Relaxed structures: Cs2AuBr7

One point defect at a time was put into Cs2AuBr7: Br vacancy (next to 1 Br); Br interstitial; Au interstitial. The perfect cell has 30 atoms. Its lattice was held, and the atoms relaxed.

Cs2AuBr7 (I4/mmm), relaxed in r2SCAN:
{"group": "I4/mmm", "cell": {"a": 8.112, "c": 11.46}, "sites": [["Au", "2a", 0, 0, 0], ["Br", "2b", 0, 0, 0.5], ["Br", "4e", 0, 0, 0.2766], ["Br", "8h", 0.2148, 0.2148, 0], ["Cs", "4d", 0, 0.5, 0.25]]}

Cs2AuBr7 (I4/mmm), relaxed in r2SCAN+rVV10:
{"group": "I4/mmm", "cell": {"a": 7.984, "c": 11.243}, "sites": [["Au", "2a", 0, 0, 0], ["Br", "2b", 0, 0, 0.5], ["Br", "4e", 0, 0, 0.2728], ["Br", "8h", 0.2181, 0.2181, 0], ["Cs", "4d", 0, 0.5, 0.25]]}

A neutral Br vacancy (next to 1 Br) in Cs2AuBr7 (I4/mmm), 30-atom cell, spin-polarized, relaxed in r2SCAN:
29
Lattice="0 8.1117 0 8.1117 0 0 4.0559 4.0559 -17.1896" pbc="T T T"
Br 8.111 8.109 -17.171
Br 5.799 5.797 -16.982
Br 10.423 5.797 -16.982
Br 5.799 10.421 -16.982
Br 10.423 10.421 -16.982
Au 4.055 4.053 -16.898
Br 8.111 8.109 -14.614
Cs 8.111 4.053 -14.199
Cs 4.055 8.109 -14.199
Br 4.055 4.053 -13.818
Br 6.364 6.363 -11.375
Br 9.857 6.363 -11.375
Au 8.111 8.109 -11.375
Br 6.364 9.856 -11.375
Br 9.857 9.856 -11.375
Br 4.055 4.053 -8.933
Cs 8.111 4.053 -8.551
Cs 4.055 8.109 -8.551
Br 8.111 8.109 -8.136
Au 4.055 4.053 -5.853
Br 2.311 2.31 -5.769
Br 5.799 2.31 -5.769
Br 2.311 5.797 -5.769
Br 5.799 5.797 -5.769
Br 8.111 8.109 -5.579
Br 8.111 8.109 -3.003
Cs 8.111 4.053 -2.781
Cs 4.055 8.109 -2.781
Br 4.055 4.053 -2.557

A neutral Br vacancy (next to 1 Br) in Cs2AuBr7 (I4/mmm), 30-atom cell, spin-polarized, relaxed in PBEsol:
29
Lattice="0 7.9526 0 7.9526 0 0 3.9763 3.9763 -16.7952" pbc="T T T"
Br 5.72 5.719 -16.672
Br 10.183 5.719 -16.672
Br 5.72 10.181 -16.672
Br 10.183 10.181 -16.672
Au 3.975 3.974 -16.586
Br 7.952 7.95 -14.234
Cs 7.952 3.974 -13.92
Cs 3.975 7.95 -13.92
Br 3.975 3.974 -13.698
Br 6.212 6.21 -11.114
Br 9.691 6.21 -11.114
Au 7.952 7.95 -11.114
Br 6.212 9.69 -11.114
Br 9.691 9.69 -11.114
Br 3.975 3.974 -8.533
Cs 7.952 3.974 -8.31
Cs 3.975 7.95 -8.31
Br 7.952 7.95 -7.994
Br 2.231 2.229 -5.557
Br 5.72 2.229 -5.557
Au 3.975 3.974 -5.643
Br 2.231 5.719 -5.557
Br 5.72 5.719 -5.557
Br 7.952 7.95 -5.424
Br 7.952 7.95 -2.854
Cs 7.952 3.974 -2.718
Cs 3.975 7.95 -2.718
Br 3.975 3.974 -2.579
Br 3.975 3.974 -0.009

A neutral Br vacancy (next to 1 Br) in Cs2AuBr7 (I4/mmm), 30-atom cell, spin-polarized, relaxed in r2SCAN+rVV10:
29
Lattice="0 7.9837 0 7.9837 0 0 3.9918 3.9918 -16.8639" pbc="T T T"
Br 7.983 7.981 -16.86
Br 5.733 5.731 -16.662
Br 10.233 5.731 -16.662
Br 5.733 10.231 -16.662
Br 10.233 10.231 -16.662
Au 3.991 3.989 -16.57
Br 7.983 7.981 -14.303
Cs 7.983 3.989 -13.921
Cs 3.991 7.981 -13.921
Br 3.991 3.989 -13.552
Br 6.234 6.232 -11.16
Br 9.731 6.232 -11.16
Au 7.983 7.981 -11.16
Br 6.234 9.73 -11.16
Br 9.731 9.73 -11.16
Br 3.991 3.989 -8.765
Cs 7.983 3.989 -8.399
Cs 3.991 7.981 -8.399
Br 7.983 7.981 -8.017
Au 3.991 3.989 -5.75
Br 2.249 2.247 -5.658
Br 5.733 2.247 -5.658
Br 2.249 5.731 -5.658
Br 5.733 5.731 -5.658
Br 7.983 7.981 -5.46
Br 7.983 7.981 -2.888
Cs 7.983 3.989 -2.727
Cs 3.991 7.981 -2.727
Br 3.991 3.989 -2.568

A neutral Br interstitial in Cs2AuBr7 (I4/mmm), 30-atom cell, relaxed in r2SCAN:
{"group": "P-1", "cell": {"a": 8.112, "b": 8.112, "c": 18.121, "alpha": 102.93, "beta": 102.93, "gamma": 90.0}, "sites": [["Au", "1b", 0, 0, 0.5], ["Au", "2i", 0.3306, 0.33, 0.1605], ["Br", "1f", 0.5, 0, 0.5], ["Br", "1h", 0.5, 0.5, 0.5], ["Br", "2i", 0.0892, 0.0898, 0.6802], ["Br", "2i", 0.1131, 0.1156, 0.1602], ["Br", "2i", 0.1135, 0.5446, 0.1603], ["Br", "2i", 0.1468, 0.7267, 0.5], ["Br", "2i", 0.1643, 0.1649, 0.8294], ["Br", "2i", 0.2395, 0.24, 0.9788], ["Br", "2i", 0.2477, 0.1917, 0.5005], ["Br", "2i", 0.4252, 0.4241, 0.3507], ["Br", "2i", 0.4521, 0.4556, 0.8394], ["Br", "2i", 0.4526, 0.8848, 0.8399], ["Cs", "2i", 0.0887, 0.5894, 0.6782], ["Cs", "2i", 0.2488, 0.7487, 0.9978], ["Cs", "2i", 0.3982, 0.8978, 0.2954]]}

A neutral Br interstitial in Cs2AuBr7 (I4/mmm), 30-atom cell, relaxed in PBEsol:
{"group": "P-1", "cell": {"a": 7.953, "b": 7.953, "c": 17.712, "alpha": 102.97, "beta": 102.97, "gamma": 90.0}, "sites": [["Au", "1b", 0, 0, 0.5], ["Au", "2i", 0.3302, 0.3308, 0.1609], ["Br", "1f", 0.5, 0, 0.5], ["Br", "1h", 0.5, 0.5, 0.5], ["Br", "2i", 0.0897, 0.0888, 0.6772], ["Br", "2i", 0.1084, 0.1127, 0.1611], ["Br", "2i", 0.1085, 0.5491, 0.1605], ["Br", "2i", 0.1473, 0.7231, 0.5], ["Br", "2i", 0.1653, 0.1648, 0.8302], ["Br", "2i", 0.2408, 0.2406, 0.9827], ["Br", "2i", 0.2482, 0.1993, 0.4996], ["Br", "2i", 0.4241, 0.425, 0.3474], ["Br", "2i", 0.448, 0.4512, 0.8395], ["Br", "2i", 0.4484, 0.8879, 0.8394], ["Cs", "2i", 0.0914, 0.5901, 0.6815], ["Cs", "2i", 0.2487, 0.7493, 0.9979], ["Cs", "2i", 0.3972, 0.8969, 0.2941]]}

A neutral Br interstitial in Cs2AuBr7 (I4/mmm), 30-atom cell, relaxed in r2SCAN+rVV10:
{"group": "P-1", "cell": {"a": 7.984, "b": 7.984, "c": 17.784, "alpha": 102.97, "beta": 102.97, "gamma": 90.0}, "sites": [["Au", "1b", 0, 0, 0.5], ["Au", "2i", 0.3301, 0.3302, 0.1604], ["Br", "1f", 0.5, 0, 0.5], ["Br", "1h", 0.5, 0.5, 0.5], ["Br", "2i", 0.0882, 0.0882, 0.6772], ["Br", "2i", 0.1088, 0.1128, 0.1599], ["Br", "2i", 0.1091, 0.5474, 0.1599], ["Br", "2i", 0.1499, 0.7225, 0.5], ["Br", "2i", 0.1645, 0.1645, 0.829], ["Br", "2i", 0.241, 0.2408, 0.9811], ["Br", "2i", 0.2474, 0.1986, 0.5005], ["Br", "2i", 0.4233, 0.4231, 0.3479], ["Br", "2i", 0.4488, 0.4526, 0.8397], ["Br", "2i", 0.4493, 0.8876, 0.8401], ["Cs", "2i", 0.0903, 0.59, 0.6802], ["Cs", "2i", 0.2496, 0.7494, 0.9989], ["Cs", "2i", 0.3972, 0.8978, 0.2953]]}

A neutral Au interstitial in Cs2AuBr7 (I4/mmm), 30-atom cell, relaxed in r2SCAN:
31
Lattice="0 8.1117 0 8.1117 0 0 4.0559 4.0559 -17.1896" pbc="T T T"
Au 4.071 4.039 -17.097
Br 10.026 5.514 -17.097
Br 5.349 6.176 -17.097
Br 8.126 8.093 -17.097
Br 10.904 10.013 -17.097
Br 6.225 10.671 -17.097
Au 8.13 12.143 -17.097
Br 8.124 8.094 -14.531
Cs 4.056 8.104 -14.055
Br 4.056 4.055 -14.01
Cs 8.102 4.073 -13.585
Br 4.05 4.063 -11.443
Br 6.345 6.378 -11.261
Br 9.87 6.381 -11.264
Au 8.106 8.12 -11.266
Br 6.342 9.859 -11.273
Br 9.865 9.863 -11.268
Br 4.047 4.068 -8.869
Cs 8.103 4.068 -8.463
Cs 4.047 8.124 -8.542
Br 8.102 8.124 -8.136
Br 2.289 2.322 -5.744
Br 5.814 2.325 -5.741
Au 4.05 4.065 -5.739
Br 2.286 5.803 -5.732
Br 5.809 5.807 -5.737
Br 8.106 8.119 -5.562
Cs 4.047 8.129 -3.42
Br 8.111 8.111 -2.995
Cs 8.112 4.048 -2.949
Br 4.068 4.039 -2.473

A neutral Au interstitial in Cs2AuBr7 (I4/mmm), 30-atom cell, relaxed in PBEsol:
31
Lattice="0 7.9526 0 7.9526 0 0 3.9763 3.9763 -16.7952" pbc="T T T"
Au 3.985 3.965 -16.705
Au 7.963 3.959 -16.705
Br 9.823 5.473 -16.705
Br 5.298 6.058 -16.705
Br 7.96 7.94 -16.705
Br 10.625 9.824 -16.705
Br 6.098 10.406 -16.705
Br 7.959 7.941 -14.141
Br 3.978 3.976 -13.738
Cs 3.976 7.949 -13.686
Cs 7.946 3.988 -13.261
Br 3.973 3.981 -11.164
Br 6.187 6.219 -11.013
Br 9.716 6.222 -11.017
Au 7.949 7.958 -11.018
Br 6.183 9.694 -11.022
Br 9.711 9.698 -11.018
Br 3.971 3.984 -8.596
Cs 7.948 3.985 -8.27
Cs 3.971 7.961 -8.345
Br 7.947 7.96 -8.018
Br 2.21 2.242 -5.602
Br 5.739 2.245 -5.597
Au 3.973 3.982 -5.597
Br 2.207 5.718 -5.593
Br 5.735 5.722 -5.597
Br 7.95 7.957 -5.451
Cs 3.97 7.964 -3.354
Cs 7.953 3.973 -2.929
Br 7.954 7.953 -2.876
Br 3.983 3.965 -2.474

A neutral Au interstitial in Cs2AuBr7 (I4/mmm), 30-atom cell, relaxed in r2SCAN+rVV10:
31
Lattice="0 7.9837 0 7.9837 0 0 3.9918 3.9918 -16.8639" pbc="T T T"
Au 4.002 3.981 -16.773
Au 7.997 3.975 -16.773
Br 9.872 5.487 -16.773
Br 5.309 6.1 -16.773
Br 7.993 7.973 -16.773
Br 10.679 9.845 -16.773
Br 6.113 10.456 -16.773
Br 7.991 7.975 -14.21
Br 3.991 3.99 -13.793
Cs 3.994 7.979 -13.766
Cs 7.977 4.001 -13.34
Br 3.988 3.996 -11.227
Br 9.746 6.254 -11.051
Au 7.98 7.989 -11.054
Br 6.214 9.724 -11.056
Br 9.741 9.728 -11.052
Br 6.217 6.251 -11.048
Br 3.986 4.001 -8.659
Cs 3.986 7.992 -8.363
Cs 7.978 4 -8.32
Br 7.978 7.993 -8.023
Br 2.225 2.259 -5.634
Br 5.754 2.262 -5.631
Au 3.988 3.997 -5.628
Br 2.222 5.733 -5.626
Br 5.75 5.736 -5.63
Br 7.98 7.988 -5.456
Cs 3.986 7.993 -3.342
Cs 7.985 3.987 -2.917
Br 7.983 7.982 -2.89
Br 3.999 3.983 -2.472
